Relaxed structures: Y4SnC2Bi

One point defect at a time was put into Y4SnC2Bi: C vacancy; Y vacancy (site 1 of 2); Y vacancy (site 2 of 2). The perfect cell has 32 atoms. Its lattice was held, and the atoms relaxed.

Y4SnC2Bi (P-6m2), relaxed in PBEsol:
{"group": "P-6m2", "cell": {"a": 3.603, "c": 15.603}, "sites": [["Bi", "1d", "1/3", "2/3", 0.5], ["C", "2i", "2/3", "1/3", 0.2508], ["Sn", "1a", 0, 0, 0], ["Y", "2g", 0, 0, 0.3329], ["Y", "2h", "1/3", "2/3", 0.1633]]}

Y4SnC2Bi (P-6m2), relaxed in r2SCAN+D3(BJ):
{"group": "P-6m2", "cell": {"a": 3.649, "c": 15.49}, "sites": [["Bi", "1d", "1/3", "2/3", 0.5], ["C", "2i", "2/3", "1/3", 0.2513], ["Sn", "1a", 0, 0, 0], ["Y", "2g", 0, 0, 0.3345], ["Y", "2h", "1/3", "2/3", 0.1628]]}

A neutral C vacancy in Y4SnC2Bi (P-6m2), 32-atom cell, relaxed in r2SCAN:
{"group": "P3m1", "cell": {"a": 7.334, "c": 15.562}, "sites": [["Bi", "1b", "1/3", "2/3", 0.5008], ["Bi", "3d", 0.3308, 0.1654, 0.499], ["C", "1a", 0, 0, 0.7474], ["C", "3d", 0.0007, 0.5004, 0.2511], ["C", "3d", 0.0009, 0.5004, 0.7491], ["Sn", "1c", "2/3", "1/3", 0.9994], ["Sn", "3d", 0.1505, 0.3009, 0.001], ["Y", "1b", "1/3", "2/3", 0.1591], ["Y", "1b", "1/3", "2/3", 0.8387], ["Y", "1c", "2/3", "1/3", 0.3376], ["Y", "1c", "2/3", "1/3", 0.665], ["Y", "3d", 0.1667, 0.3334, 0.6654], ["Y", "3d", 0.1741, 0.3481, 0.3369], ["Y", "3d", 0.3332, 0.1666, 0.8355], ["Y", "3d", 0.3475, 0.1738, 0.1624]]}

A neutral C vacancy in Y4SnC2Bi (P-6m2), 32-atom cell, relaxed in PBEsol:
{"group": "P3m1", "cell": {"a": 7.207, "c": 15.603}, "sites": [["Bi", "1b", "1/3", "2/3", 0.5003], ["Bi", "3d", 0.3307, 0.1653, 0.4991], ["C", "1a", 0, 0, 0.7486], ["C", "3d", 0.0001, 0.5001, 0.2502], ["C", "3d", 0.0006, 0.5003, 0.7497], ["Sn", "1c", "2/3", "1/3", 0.9998], ["Sn", "3d", 0.1557, 0.3114, 0.0009], ["Y", "1b", "1/3", "2/3", 0.1595], ["Y", "1b", "1/3", "2/3", 0.8384], ["Y", "1c", "2/3", "1/3", 0.3359], ["Y", "1c", "2/3", "1/3", 0.6669], ["Y", "3d", 0.1668, 0.3336, 0.667], ["Y", "3d", 0.1732, 0.3464, 0.3349], ["Y", "3d", 0.3329, 0.1664, 0.8361], ["Y", "3d", 0.3454, 0.1727, 0.1621]]}

A neutral C vacancy in Y4SnC2Bi (P-6m2), 32-atom cell, relaxed in r2SCAN+D3(BJ):
{"group": "P3m1", "cell": {"a": 7.298, "c": 15.49}, "sites": [["Bi", "1c", "2/3", "1/3", 0.5008], ["Bi", "3d", 0.168, 0.3359, 0.4991], ["C", "1b", "1/3", "2/3", 0.7475], ["C", "3d", 0.3341, 0.167, 0.2511], ["C", "3d", 0.3342, 0.1671, 0.749], ["Sn", "1a", 0, 0, 0.9995], ["Sn", "3d", 0.0309, 0.5155, 0.001], ["Y", "1a", 0, 0, 0.338], ["Y", "1a", 0, 0, 0.6646], ["Y", "1c", "2/3", "1/3", 0.1589], ["Y", "1c", "2/3", "1/3", 0.839], ["Y", "3d", 0.1599, 0.3198, 0.1623], ["Y", "3d", 0.1667, 0.3334, 0.8356], ["Y", "3d", 0.5001, 0.0001, 0.6651], ["Y", "3d", 0.507, 0.014, 0.337]]}

A neutral Y vacancy (site 1 of 2) in Y4SnC2Bi (P-6m2), 32-atom cell, relaxed in r2SCAN:
{"group": "P3m1", "cell": {"a": 7.334, "c": 15.562}, "sites": [["Bi", "1c", "2/3", "1/3", 0.5019], ["Bi", "3d", 0.1641, 0.3281, 0.4989], ["C", "1b", "1/3", "2/3", 0.2558], ["C", "1b", "1/3", "2/3", 0.7485], ["C", "3d", 0.3346, 0.1673, 0.7504], ["C", "3d", 0.3606, 0.1803, 0.242], ["Sn", "1a", 0, 0, 0.0017], ["Sn", "3d", 0.0423, 0.5212, 0.0009], ["Y", "1a", 0, 0, 0.6658], ["Y", "1c", "2/3", "1/3", 0.1545], ["Y", "1c", "2/3", "1/3", 0.8418], ["Y", "3d", 0.0003, 0.5002, 0.667], ["Y", "3d", 0.1612, 0.3223, 0.1727], ["Y", "3d", 0.1666, 0.3333, 0.836], ["Y", "3d", 0.5043, 0.0086, 0.3312]]}

A neutral Y vacancy (site 1 of 2) in Y4SnC2Bi (P-6m2), 32-atom cell, relaxed in PBEsol:
{"group": "P3m1", "cell": {"a": 7.207, "c": 15.603}, "sites": [["Bi", "1c", "2/3", "1/3", 0.5021], ["Bi", "3d", 0.1645, 0.329, 0.4988], ["C", "1b", "1/3", "2/3", 0.2552], ["C", "1b", "1/3", "2/3", 0.7495], ["C", "3d", 0.3345, 0.1672, 0.7505], ["C", "3d", 0.3603, 0.1802, 0.2421], ["Sn", "1a", 0, 0, 0.0018], ["Sn", "3d", 0.0346, 0.5173, 0.0008], ["Y", "1a", 0, 0, 0.6665], ["Y", "1c", "2/3", "1/3", 0.1551], ["Y", "1c", "2/3", "1/3", 0.8404], ["Y", "3d", 0.0003, 0.5002, 0.6675], ["Y", "3d", 0.1619, 0.3237, 0.172], ["Y", "3d", 0.1667, 0.3333, 0.8358], ["Y", "3d", 0.5039, 0.0078, 0.3314]]}

A neutral Y vacancy (site 1 of 2) in Y4SnC2Bi (P-6m2), 32-atom cell, relaxed in r2SCAN+D3(BJ):
{"group": "P3m1", "cell": {"a": 7.298, "c": 15.49}, "sites": [["Bi", "1c", "2/3", "1/3", 0.5018], ["Bi", "3d", 0.1636, 0.3271, 0.4985], ["C", "1b", "1/3", "2/3", 0.256], ["C", "1b", "1/3", "2/3", 0.7484], ["C", "3d", 0.3347, 0.1673, 0.7503], ["C", "3d", 0.3603, 0.1801, 0.2423], ["Sn", "1a", 0, 0, 0.0018], ["Sn", "3d", 0.041, 0.5205, 0.001], ["Y", "1a", 0, 0, 0.6655], ["Y", "1c", "2/3", "1/3", 0.1543], ["Y", "1c", "2/3", "1/3", 0.8421], ["Y", "3d", 0.0003, 0.5001, 0.6665], ["Y", "3d", 0.1613, 0.3225, 0.1725], ["Y", "3d", 0.1666, 0.3332, 0.8362], ["Y", "3d", 0.5041, 0.0083, 0.3318]]}

A neutral Y vacancy (site 2 of 2) in Y4SnC2Bi (P-6m2), 32-atom cell, relaxed in r2SCAN:
{"group": "P3m1", "cell": {"a": 7.334, "c": 15.562}, "sites": [["Bi", "1a", 0, 0, 0.4992], ["Bi", "3d", 0.5043, 0.0085, 0.4996], ["C", "1c", "2/3", "1/3", 0.2451], ["C", "1c", "2/3", "1/3", 0.7518], ["C", "3d", 0.1677, 0.3355, 0.7479], ["C", "3d", 0.1786, 0.3573, 0.2567], ["Sn", "1b", "1/3", "2/3", 0.9994], ["Sn", "3d", 0.2913, 0.1456, 0.0032], ["Y", "1a", 0, 0, 0.8339], ["Y", "1b", "1/3", "2/3", 0.339], ["Y", "1b", "1/3", "2/3", 0.6656], ["Y", "3d", 0.0004, 0.5002, 0.839], ["Y", "3d", 0.0069, 0.5035, 0.1636], ["Y", "3d", 0.323, 0.1615, 0.3238], ["Y", "3d", 0.3352, 0.1676, 0.667]]}

A neutral Y vacancy (site 2 of 2) in Y4SnC2Bi (P-6m2), 32-atom cell, relaxed in PBEsol:
{"group": "P3m1", "cell": {"a": 7.207, "c": 15.603}, "sites": [["Bi", "1a", 0, 0, 0.4991], ["Bi", "3d", 0.5031, 0.0062, 0.4995], ["C", "1c", "2/3", "1/3", 0.2464], ["C", "1c", "2/3", "1/3", 0.7508], ["C", "3d", 0.1675, 0.3349, 0.7482], ["C", "3d", 0.1785, 0.3571, 0.2565], ["Sn", "1b", "1/3", "2/3", 0.9993], ["Sn", "3d", 0.3026, 0.1513, 0.0029], ["Y", "1a", 0, 0, 0.8339], ["Y", "1b", "1/3", "2/3", 0.3391], ["Y", "1b", "1/3", "2/3", 0.6659], ["Y", "3d", 0.0005, 0.5002, 0.8373], ["Y", "3d", 0.0065, 0.5033, 0.1644], ["Y", "3d", 0.3242, 0.1621, 0.325], ["Y", "3d", 0.3348, 0.1674, 0.6668]]}

A neutral Y vacancy (site 2 of 2) in Y4SnC2Bi (P-6m2), 32-atom cell, relaxed in r2SCAN+D3(BJ):
{"group": "P3m1", "cell": {"a": 7.298, "c": 15.49}, "sites": [["Bi", "1a", 0, 0, 0.4991], ["Bi", "3d", 0.5041, 0.0082, 0.4994], ["C", "1c", "2/3", "1/3", 0.2453], ["C", "1c", "2/3", "1/3", 0.7518], ["C", "3d", 0.1677, 0.3355, 0.7479], ["C", "3d", 0.1785, 0.3569, 0.2565], ["Sn", "1b", "1/3", "2/3", 0.9994], ["Sn", "3d", 0.2914, 0.1457, 0.0035], ["Y", "1a", 0, 0, 0.834], ["Y", "1b", "1/3", "2/3", 0.3392], ["Y", "1b", "1/3", "2/3", 0.6653], ["Y", "3d", 0.0003, 0.5002, 0.8394], ["Y", "3d", 0.0065, 0.5033, 0.1632], ["Y", "3d", 0.3233, 0.1617, 0.3243], ["Y", "3d", 0.3352, 0.1676, 0.6666]]}
